CrBi3Se6S2 (C2/m)

This crystal was modelled from CrSb3S8 (R-3m) by replacing 75% of the S by Se in an ordered pattern, then replacing Sb by Bi.

Structure relaxed by r2SCAN+rVV10 in the program VASP. Relaxed separately: rev-vdW-DF2 (VASP).

Computing times, on virtual CPUs of a shared Intel Xeon server
Method | k-points | One run
r2SCAN+rVV10 (VASP) | 5×5×5 | not given
rev-vdW-DF2 (VASP) | 5×5×5 | not given
mBEEF (VASP) | 5×5×5 | not given
HSE06 (VASP) | 3×3×3 | not given
PBEsol+DMFT (w2dynamics) | 6×6×6 | 20 min on 8 CPUs
One run is the wall time to compute the 12-atom cell from scratch, at fixed geometry with those k-points, plus any analysis of its bands, orbitals and charges, which differs between methods. DMFT's k-points and times are for primitive cells, which can have fewer atoms, and one run covers its bands and all the iterations of its loop.

The cell's proportions changed by 42% as it relaxed. r2SCAN+rVV10 tends to overstate a metal's moments. The formation energy's elemental references include the S8 molecule. The density of states is a broadened average over interpolated bands, and can be 20% or more from the value at the Fermi level itself. The spins were started parallel, and another order may lie lower.

Monoclinic, C2/m (No. 12), with a = 11.216 Å, b = 8.011 Å, c = 8.145 Å, β = 124.9°
Se 4i (0.1869, 0, 0.696), 8j (0.4445, 0.275, 0.171)
S 4i (0.2542, 0, 0.272)
Cr 2a (0, 0, 0)
Bi 2b (0, 1/2, 0), 4f (1/4, 1/4, 1/2)

Method | Formation energy (eV/atom) | Spin moment per atom (μB) | Volume per atom (Å³) | Density of states within 0.4 eV of E_F (states/eV per atom)
r2SCAN+rVV10 | −0.288 | 0.16 | 25.01 | 0.51
rev-vdW-DF2 | −0.244 | 0.11 | 25.08 | 0.59

It has no band gap in r2SCAN+rVV10. Dynamical mean-field theory (PBEsol+DMFT in w2dynamics; U = 4.5 eV and J = 0.7 eV on Cr d; a static U of 3 eV on S p and 3 eV on Se p) describes the paramagnet at 600 K. Such results depend on U and J, and some true Mott insulators stay metals. The paramagnet is a metal whose carriers scatter off the localised d electrons of Cr, so no mass enhancement is given. It has unscreened d moments of up to 2.8 μB.